Relaxed structures: Sr2ZrMnO6

In Sr2ZrMnO6, one Sr atom in 8 was replaced by K or La. All runs used one cell of 40 atoms, in which the atoms and the lattice relaxed.

K substituting for Sr in Sr2ZrMnO6 (Fm-3m), 1 in 8, spin-polarized, not the ground state, relaxed in r2SCAN:
{"group": "P-43m", "cell": {"a": 7.917}, "sites": [["K", "1a", 0, 0, 0], ["Mn", "4e", 0.2513, 0.2513, 0.7487], ["O", "12i", 0.0122, 0.2555, 0.7445], ["O", "12i", 0.2515, 0.2515, 0.51], ["Sr", "1b", 0.5, 0.5, 0.5], ["Sr", "3c", 0, 0.5, 0.5], ["Sr", "3d", 0, 0, 0.5], ["Zr", "4e", 0.2475, 0.2475, 0.2475]]}

K substituting for Sr in Sr2ZrMnO6 (Fm-3m), 1 in 8, spin-polarized, not the ground state, relaxed in PBEsol:
{"group": "P-43m", "cell": {"a": 7.864}, "sites": [["K", "1a", 0, 0, 0], ["Mn", "4e", 0.2513, 0.2513, 0.7487], ["O", "12i", 0.013, 0.2554, 0.7446], ["O", "12i", 0.2515, 0.2515, 0.5105], ["Sr", "1b", 0.5, 0.5, 0.5], ["Sr", "3c", 0, 0.5, 0.5], ["Sr", "3d", 0, 0, 0.5], ["Zr", "4e", 0.2477, 0.2477, 0.2477]]}

K substituting for Sr in Sr2ZrMnO6 (Fm-3m), 1 in 8, spin-polarized, not the ground state, relaxed in r2SCAN+rVV10:
{"group": "P-43m", "cell": {"a": 7.893}, "sites": [["K", "1a", 0, 0, 0], ["Mn", "4e", 0.2513, 0.2513, 0.7487], ["O", "12i", 0.0125, 0.2554, 0.7446], ["O", "12i", 0.2514, 0.2514, 0.5101], ["Sr", "1b", 0.5, 0.5, 0.5], ["Sr", "3c", 0, 0.5, 0.5], ["Sr", "3d", 0, 0, 0.5], ["Zr", "4e", 0.2475, 0.2475, 0.2475]]}

La substituting for Sr in Sr2ZrMnO6 (Fm-3m), 1 in 8, spin-polarized, not the ground state, relaxed in PBEsol:
{"group": "P-43m", "cell": {"a": 7.874}, "sites": [["La", "1a", 0, 0, 0], ["Mn", "4e", 0.2487, 0.2487, 0.7513], ["O", "12i", 0.0098, 0.2451, 0.7549], ["O", "12i", 0.2486, 0.2486, 0.5117], ["Sr", "1b", 0.5, 0.5, 0.5], ["Sr", "3c", 0, 0.5, 0.5], ["Sr", "3d", 0, 0, 0.5], ["Zr", "4e", 0.2518, 0.2518, 0.2518]]}

La substituting for Sr in Sr2ZrMnO6 (Fm-3m), 1 in 8, spin-polarized, not the ground state, relaxed in r2SCAN+rVV10:
{"group": "P-43m", "cell": {"a": 7.911}, "sites": [["La", "1a", 0, 0, 0], ["Mn", "4e", 0.2489, 0.2489, 0.7511], ["O", "12i", 0.0091, 0.2453, 0.7547], ["O", "12i", 0.2487, 0.2487, 0.5108], ["Sr", "1b", 0.5, 0.5, 0.5], ["Sr", "3c", 0, 0.5, 0.5], ["Sr", "3d", 0, 0, 0.5], ["Zr", "4e", 0.2518, 0.2518, 0.2518]]}
